NbMoCr2C2 (P4mm)

The starting structure is that of NbCrN (P4/nmm), with N replaced by C and half of the Nb replaced by Mo in one ordered arrangement.

How was it computed?
The geometry is from r2SCAN (VASP, 520 eV cutoff) under symmetry constraints. Values from PBEsol (VASP) and the machine-learned potential MACE-MPA-0 follow a separate relaxation.

Computing times, on virtual CPUs of a shared Intel Xeon server
Method | k-points | One run
r2SCAN (VASP) | 12×12×5 | not given
r2SCAN (GPAW) | 12×12×5 | 1.7 min on 8 CPUs
PBEsol (VASP) | 12×12×5 | not given
TM (VASP) | 12×12×5 | not given
MACE-MPA-0 | n/a | under 1 s on 1 CPU
One run is the wall time to compute the 6-atom cell from scratch, at fixed geometry with those k-points, plus any analysis of its bands, orbitals and charges, which differs between methods.

The properties listed below are for a state with no moment on Cr. The formation energy's elemental references include diamond-cubic C. The density of states is a broadened average over interpolated bands, and can be 20% or more from the value at the Fermi level itself. The k-mesh alone can make changes of about 3% in the density of states, so its trend here is hardly resolved.

Where are the atoms?
The crystal is tetragonal (P4mm). Its primitive cell in extended XYZ format, in Å:
6
Lattice="3.0753 0 0 0 3.0753 0 0 0 7.1092" pbc="T T T"
C 0 0 1.082
C 1.538 1.538 6.045
Cr 0 0 3.012
Cr 1.538 1.538 4.07
Nb 0 0 6.005
Mo 1.538 1.538 1.114

What does the calculation predict?
Property | r2SCAN | PBEsol | MACE-MPA-0
Formation energy (eV/atom) | −0.128 | −0.215 | −0.228
Volume per atom (Å³) | 11.21 | 11.01 | 11.34
Bulk modulus (GPa) | n/a | 289 | 305
Density of states at E_F (states/eV per atom) | 0.65 | 0.69 | n/a
Shear modulus (GPa) | n/a | 161 | 134
Debye temperature from elasticity (K) | n/a | 669 | 616
Highest phonon at Γ (cm⁻¹) | n/a | 697 | 633

It has no band gap in r2SCAN, and the states at the Fermi level are mainly Cr d and Mo d.

What is known of its stability?
At 0 K, PBEsol finds no imaginary vibration at the zone centre.